Relaxed structures: Sr2HfO4

In Sr2HfO4, one Sr atom in 8 was replaced by Ca or Ba. All runs used one cell of 28 atoms, in which the atoms and the lattice relaxed.

Ca substituting for Sr in Sr2HfO4 (Pbam), 1 in 8, relaxed in PBE (VASP):
28
Lattice="0 0 6.7186 6.0449 0.011 3.3593 0.0188 10.3014 0" pbc="T T T"
Sr 2.625 1.844 1.68
O 1.723 4.713 1.68
Ca 0.449 7.078 1.68
O 1.325 9.829 1.68
O 2.188 7.067 3.312
O 0.79 1.894 3.356
O 3.815 3.271 3.359
Hf 3.017 5.175 3.352
O 5.311 8.367 3.402
Hf 0.03 10.281 3.355
O 4.757 0.45 5.039
Sr 2.636 1.84 5.039
Sr 5.655 3.359 5.039
O 1.742 4.701 5.039
O 4.321 5.695 5.039
Sr 0.403 6.973 5.039
Sr 3.451 8.414 5.039
O 1.314 9.826 5.039
O 0.79 1.894 6.721
O 3.815 3.271 6.719
Hf 3.017 5.175 6.726
O 5.311 8.367 6.676
Hf 0.03 10.281 6.723
O 2.188 7.067 6.766
O 4.754 0.436 8.398
Sr 5.651 3.315 8.398
O 4.304 5.639 8.398
Sr 3.454 8.446 8.398

Ba substituting for Sr in Sr2HfO4 (Pbam), 1 in 8, relaxed in PBE (VASP):
28
Lattice="0 0 6.7636 6.1296 -0.0066 3.3818 -0.0112 10.4251 0" pbc="T T T"
Sr 2.651 1.881 1.691
O 1.802 4.68 1.691
Ba 0.364 7.029 1.691
O 1.27 9.97 1.691
O 5.28 8.562 3.336
Hf 6.118 0.026 3.375
O 0.799 1.93 3.386
O 3.862 3.266 3.381
Hf 3.071 5.176 3.388
O 2.328 7.112 3.431
O 4.834 0.5 5.073
Sr 2.639 1.884 5.073
Sr 5.705 3.286 5.073
O 1.753 4.721 5.073
O 4.339 5.565 5.073
Sr 0.417 7.11 5.073
Sr 3.45 8.613 5.073
O 1.282 9.967 5.073
O 2.328 7.112 6.714
Hf 6.118 0.026 6.77
O 0.799 1.93 6.759
O 3.862 3.266 6.764
Hf 3.071 5.176 6.757
O 5.28 8.562 6.809
O 4.841 0.52 8.454
Sr 5.711 3.334 8.454
O 4.376 5.661 8.454
Sr 3.447 8.561 8.454
